Orthorhombic Y4O4TeSe from first principles

Y4O4TeSe was built from Ce2O2Te (I4/mmm) by replacing Ce by Y, then replacing 50% of the Te by Se in an ordered pattern.

We optimised the atoms and lattice with plane-wave PBE in VASP, keeping the symmetry. We then ran the hybrid HSE06 (VASP) on the result. For comparison we relaxed it with the machine-learned potential MACE-MPA-0.

Computing times, on virtual CPUs of a shared server
Method | k-points | One run
PBE (VASP) | 4×5×5 | 4 min on 1 CPU
LAK (VASP) | 4×5×5 | 6.3 min on 2 CPUs
HSE06 (VASP) | 3×3×3 | 6.8 min on 8 CPUs
MACE-MPA-0 | n/a | under 1 s on 1 CPU
One run is the wall time to compute the 10-atom cell from scratch, at fixed geometry with those k-points, plus any analysis of its bands, orbitals and charges, which differs between methods.

A machine-learned potential finds that this structure, once disturbed, distorts and gains at least 24 meV per atom. Spin-orbit coupling is left out of the properties listed below, though the crystal holds Te.

The crystal is orthorhombic (Cmmm). Its primitive cell in JSON:
{"lattice_angstrom": [[-3.8898, 3.8898, 0.0], [-3.89, -3.89, 0.0], [1.945, 1.945, 6.1722]], "species": ["O", "O", "O", "O", "Se", "Te", "Y", "Y", "Y", "Y"], "fractional": [[0.7502, 0.5, 0.5], [0.2498, 0.0, 0.5], [0.7502, 0.0, 0.5], [0.2498, 0.5, 0.5], [0.0, 0.0, 0.0], [0.5, 0.5, 0.0], [0.5, 0.1605, 0.321], [0.0, 0.6606, 0.3212], [0.0, 0.3394, 0.6788], [0.5, 0.8395, 0.679]]}

At 0 K, PBE finds no imaginary vibration at the zone centre, though MACE-MPA-0 finds it unstable, with imaginary vibration in a supercell of 80 atoms (down to 28i cm⁻¹).

Property | Method and value
Band gap (eV) | PBE gives 1.60, HSE06 gives 2.35
Formation energy (eV/atom) | PBE gives −3.027, MACE-MPA-0 gives −3.089
Volume per atom (Å³) | PBE gives 18.68, MACE-MPA-0 gives 18.60
Bulk modulus (GPa) | PBE gives 81, MACE-MPA-0 gives 71

In PBE the gap is indirect; the valence edge is mainly Se p and Te p.